Relaxed structures: GaSe

One point defect at a time was put into GaSe: Ga vacancy (site 3 of 4); Se vacancy (site 3 of 4). The perfect cell has 48 atoms. Its lattice was held, and the atoms relaxed.

A neutral Ga vacancy (site 3 of 4) in GaSe (P63mc), 48-atom cell, spin-polarized, relaxed in PBE+D3(BJ) (GPAW):
{"group": "P31m", "cell": {"a": 6.545, "c": 31.822}, "sites": [["Ga", "1a", 0, 0, 0.2498], ["Ga", "2b", "1/3", "2/3", 0.2101], ["Ga", "2b", "1/3", "2/3", 0.289], ["Ga", "3c", 0, 0.3333, 0.7885], ["Ga", "3c", 0, 0.3333, 0.7112], ["Ga", "3c", 0, 0.6659, 0.5318], ["Ga", "3c", 0, 0.6661, 0.4545], ["Ga", "3c", 0, 0.6667, 0.0466], ["Ga", "3c", 0, 0.6669, 0.9692], ["Se", "1a", 0, 0, 0.4175], ["Se", "1a", 0, 0, 0.569], ["Se", "2b", "1/3", "2/3", 0.4169], ["Se", "2b", "1/3", "2/3", 0.5694], ["Se", "3c", 0, 0.3335, 0.9318], ["Se", "3c", 0, 0.3337, 0.084], ["Se", "3c", 0, 0.6667, 0.8259], ["Se", "3c", 0, 0.6667, 0.6738], ["Se", "3c", 0, 0.7056, 0.1866], ["Se", "3c", 0, 0.7059, 0.3125]]}

A neutral Se vacancy (site 3 of 4) in GaSe (P63mc), 48-atom cell, relaxed in PBE+D3(BJ) (GPAW):
{"group": "P31m", "cell": {"a": 6.545, "c": 31.822}, "sites": [["Ga", "1a", 0, 0, 0.7134], ["Ga", "1a", 0, 0, 0.7906], ["Ga", "2b", "1/3", "2/3", 0.7131], ["Ga", "2b", "1/3", "2/3", 0.7902], ["Ga", "3c", 0, 0.2805, 0.0448], ["Ga", "3c", 0, 0.3154, 0.9667], ["Ga", "3c", 0, 0.3333, 0.4616], ["Ga", "3c", 0, 0.3333, 0.5387], ["Ga", "3c", 0, 0.6659, 0.2859], ["Ga", "3c", 0, 0.666, 0.2088], ["Se", "1a", 0, 0, 0.9233], ["Se", "2b", "1/3", "2/3", 0.0767], ["Se", "2b", "1/3", "2/3", 0.9327], ["Se", "3c", 0, 0.3317, 0.1716], ["Se", "3c", 0, 0.3329, 0.3232], ["Se", "3c", 0, 0.3329, 0.6759], ["Se", "3c", 0, 0.3343, 0.8276], ["Se", "3c", 0, 0.6666, 0.4243], ["Se", "3c", 0, 0.6666, 0.576]]}
